Relaxed structures: SrCuBi

In SrCuBi, every Cu atom was replaced by Li, Ag or Au. Each began in the structure of SrCuBi, and the atoms and the lattice relaxed within its symmetry.

SrCuBi (P-6m2), relaxed in PBEsol (our DFT code):
{"group": "P-6m2", "cell": {"a": 4.533, "c": 4.585}, "sites": [["Bi", "1d", "1/3", "2/3", 0.5], ["Cu", "1b", 0, 0, 0.5], ["Sr", "1e", "2/3", "1/3", 0]]}

SrCuBi (P-6m2), relaxed in WC (GPAW):
{"group": "P-6m2", "cell": {"a": 4.542, "c": 4.593}, "sites": [["Bi", "1d", "1/3", "2/3", 0.5], ["Cu", "1b", 0, 0, 0.5], ["Sr", "1e", "2/3", "1/3", 0]]}

SrCuBi (P-6m2), relaxed in MS-PBEl (VASP):
{"group": "P-6m2", "cell": {"a": 4.582, "c": 4.718}, "sites": [["Bi", "1d", "1/3", "2/3", 0.5], ["Cu", "1b", 0, 0, 0.5], ["Sr", "1e", "2/3", "1/3", 0]]}

SrCuBi (P-6m2), relaxed in HSE06 (our DFT code):
{"group": "P-6m2", "cell": {"a": 4.613, "c": 4.626}, "sites": [["Bi", "1d", "1/3", "2/3", 0.5], ["Cu", "1b", 0, 0, 0.5], ["Sr", "1e", "2/3", "1/3", 0]]}

SrLiBi (P-6m2), relaxed in PBEsol (our DFT code):
{"group": "P-6m2", "cell": {"a": 4.736, "c": 4.547}, "sites": [["Bi", "1d", "1/3", "2/3", 0.5], ["Li", "1b", 0, 0, 0.5], ["Sr", "1e", "2/3", "1/3", 0]]}

SrLiBi (P-6m2), relaxed in WC (GPAW):
{"group": "P-6m2", "cell": {"a": 4.753, "c": 4.554}, "sites": [["Bi", "1d", "1/3", "2/3", 0.5], ["Li", "1b", 0, 0, 0.5], ["Sr", "1e", "2/3", "1/3", 0]]}

SrLiBi (P-6m2), relaxed in MS-PBEl (VASP):
{"group": "P-6m2", "cell": {"a": 4.808, "c": 4.656}, "sites": [["Bi", "1d", "1/3", "2/3", 0.5], ["Li", "1b", 0, 0, 0.5], ["Sr", "1e", "2/3", "1/3", 0]]}

SrAgBi (P-6m2), relaxed in r2SCAN (our DFT code):
{"group": "P-6m2", "cell": {"a": 4.844, "c": 4.597}, "sites": [["Ag", "1b", 0, 0, 0.5], ["Bi", "1d", "1/3", "2/3", 0.5], ["Sr", "1e", "2/3", "1/3", 0]]}

SrAgBi (P-6m2), relaxed in PBEsol (our DFT code):
{"group": "P-6m2", "cell": {"a": 4.79, "c": 4.533}, "sites": [["Ag", "1b", 0, 0, 0.5], ["Bi", "1d", "1/3", "2/3", 0.5], ["Sr", "1e", "2/3", "1/3", 0]]}

SrAgBi (P-6m2), relaxed in WC (GPAW):
{"group": "P-6m2", "cell": {"a": 4.793, "c": 4.543}, "sites": [["Ag", "1b", 0, 0, 0.5], ["Bi", "1d", "1/3", "2/3", 0.5], ["Sr", "1e", "2/3", "1/3", 0]]}

SrAgBi (P-6m2), relaxed in MS-PBEl (VASP):
{"group": "P-6m2", "cell": {"a": 4.838, "c": 4.668}, "sites": [["Ag", "1b", 0, 0, 0.5], ["Bi", "1d", "1/3", "2/3", 0.5], ["Sr", "1e", "2/3", "1/3", 0]]}

SrAgBi (P-6m2), relaxed in HSE06 (our DFT code):
{"group": "P-6m2", "cell": {"a": 4.857, "c": 4.608}, "sites": [["Ag", "1b", 0, 0, 0.5], ["Bi", "1d", "1/3", "2/3", 0.5], ["Sr", "1e", "2/3", "1/3", 0]]}

SrAuBi (P-6m2), relaxed in r2SCAN (our DFT code):
{"group": "P-6m2", "cell": {"a": 4.81, "c": 4.592}, "sites": [["Au", "1b", 0, 0, 0.5], ["Bi", "1d", "1/3", "2/3", 0.5], ["Sr", "1e", "2/3", "1/3", 0]]}

SrAuBi (P-6m2), relaxed in PBEsol (our DFT code):
{"group": "P-6m2", "cell": {"a": 4.769, "c": 4.52}, "sites": [["Au", "1b", 0, 0, 0.5], ["Bi", "1d", "1/3", "2/3", 0.5], ["Sr", "1e", "2/3", "1/3", 0]]}

SrAuBi (P-6m2), relaxed in WC (GPAW):
{"group": "P-6m2", "cell": {"a": 4.779, "c": 4.532}, "sites": [["Au", "1b", 0, 0, 0.5], ["Bi", "1d", "1/3", "2/3", 0.5], ["Sr", "1e", "2/3", "1/3", 0]]}

SrAuBi (P-6m2), relaxed in MS-PBEl (VASP):
{"group": "P-6m2", "cell": {"a": 4.793, "c": 4.669}, "sites": [["Au", "1b", 0, 0, 0.5], ["Bi", "1d", "1/3", "2/3", 0.5], ["Sr", "1e", "2/3", "1/3", 0]]}

SrAuBi (P-6m2), relaxed in HSE06 (our DFT code):
{"group": "P-6m2", "cell": {"a": 4.814, "c": 4.605}, "sites": [["Au", "1b", 0, 0, 0.5], ["Bi", "1d", "1/3", "2/3", 0.5], ["Sr", "1e", "2/3", "1/3", 0]]}
